Relaxed structures: InGaSeTe

The amount of Bi in InGaSeTe was varied, by putting it in place of one Se atom in cells of 32 and 16 atoms. In each cell the atoms and the lattice relaxed.

Bi substituting for Se in InGaSeTe (P-6m2), 12.5% Bi, spin-polarized, relaxed in PBE+D3(BJ) (GPAW):
{"group": "P3m1", "cell": {"a": 8.158, "c": 16.745}, "sites": [["Bi", "1b", "1/3", "2/3", 0.3171], ["Ga", "1b", "1/3", "2/3", 0.0706], ["Ga", "1b", "1/3", "2/3", 0.9247], ["Ga", "3d", 0.3308, 0.1654, 0.0716], ["Ga", "3d", 0.333, 0.1665, 0.9251], ["In", "1a", 0, 0, 0.4186], ["In", "1a", 0, 0, 0.5855], ["In", "3d", 0.01, 0.505, 0.4193], ["In", "3d", 0.5008, 0.0015, 0.5859], ["Se", "1b", "1/3", "2/3", 0.6612], ["Se", "3d", 0.3322, 0.1661, 0.6622], ["Se", "3d", 0.3359, 0.168, 0.3477], ["Te", "1a", 0, 0, 0.1495], ["Te", "1a", 0, 0, 0.8493], ["Te", "3d", 0.5002, 0.0004, 0.8494], ["Te", "3d", 0.5003, 0.0006, 0.1468]]}

Bi substituting for Se in InGaSeTe (P-6m2), 25% Bi, spin-polarized, relaxed in PBE+D3(BJ) (GPAW):
16
Lattice="4.0428 0 0 -2.0214 3.5011 0 0 0 33.9294" pbc="T T T"
Ga 0 0 1.049
Te 0 2.334 2.356
Bi 0 0 5.464
In 0 2.334 7.328
In 0 2.334 10.113
Se 0 0 11.403
Te 0 2.334 14.559
Ga 0 0 15.849
Ga 0 0 18.295
Te 0 2.334 19.594
Se 0 0 22.743
In 0 2.334 24.017
In 0 2.334 26.803
Se 0 0 28.09
Te 0 2.334 31.241
Ga 0 0 32.531
